YSc2SiC (P4/mmm)

This crystal was modelled from YSc2AlC (P4/mmm) by replacing Al by Si.

r2SCAN: meta-GGA DFT (our DFT code), gave the structure
HSE06: hybrid DFT (our DFT code), relaxed for itself
PBEsol: plane-wave DFT (our DFT code), relaxed for itself

Computing times, on virtual CPUs of a shared AMD EPYC server
Method | k-points | One run
r2SCAN (our DFT code) | 9×9×8 | 35 s on 1 CPU
PBEsol (our DFT code) | 9×9×8 | 25 s on 1 CPU
LAK (VASP) | 9×9×8 | not given
r2SCAN-L (VASP) | 9×9×8 | not given
HSE06 (our DFT code) | 7×7×7 | 52 s on 2 CPUs
RPA@r2SCAN (VASP) | n/a | not given
One run is the wall time to compute the 5-atom cell from scratch, at fixed geometry with those k-points, plus any analysis of its bands, orbitals and charges, which differs between methods. The RPA's time for a cell covers about twenty starts of its program, on the primitive cell and several k-meshes, which count as one run.

A machine-learned potential finds that this structure, once disturbed, distorts and gains at least 22 meV per atom. The formation energy's elemental references include diamond-cubic C. HSE06 tends to make a metal's bands too wide and its moments too large, so a GGA is often nearer to measurement. The density of states is a broadened average over interpolated bands, and can be 20% or more from the value at the Fermi level itself.

The crystal is tetragonal (P4/mmm). Its primitive cell in POSCAR format:
YSc2SiC
1.0
4.4546 0 0
0 4.4546 0
0 0 4.7646
C Si Sc Y
1 1 2 1
Direct
0 0 0.5
0.5 0.5 0
0 0.5 0.5
0.5 0 0.5
0 0 0

Formation energy (eV/atom): r2SCAN gives −0.736, HSE06 gives −0.709, PBEsol gives −0.662
Volume per atom (Å³): r2SCAN gives 18.91, HSE06 gives 18.79, PBEsol gives 18.38
Bulk modulus (GPa): r2SCAN gives 104, HSE06 gives 106, PBEsol gives 106
Density of states at E_F (states/eV per atom): r2SCAN gives 0.45, HSE06 gives 0.40, PBEsol gives 0.45
Shear modulus (GPa): r2SCAN gives 82, HSE06 gives 86, PBEsol gives 82
Debye temperature from elasticity (K): r2SCAN gives 570, HSE06 gives 581, PBEsol gives 565

It has no band gap in r2SCAN, and the states at the Fermi level are mainly Sc d and Y d. It has none in HSE06 either.

At 0 K, PBEsol finds no imaginary vibration at the zone centre, though the machine-learned potential MACE-MPA-0 finds it unstable, with imaginary vibration in a supercell of 40 atoms (down to 83i cm⁻¹). The RPA's numerical error is about 5 meV per atom in a crystal with a clear gap and 15 in one without, or at times three times that, so it doesn't resolve smaller differences. In RPA@r2SCAN (VASP), at the r2SCAN geometry, this crystal's formation energy from the elements is −0.660 eV/atom.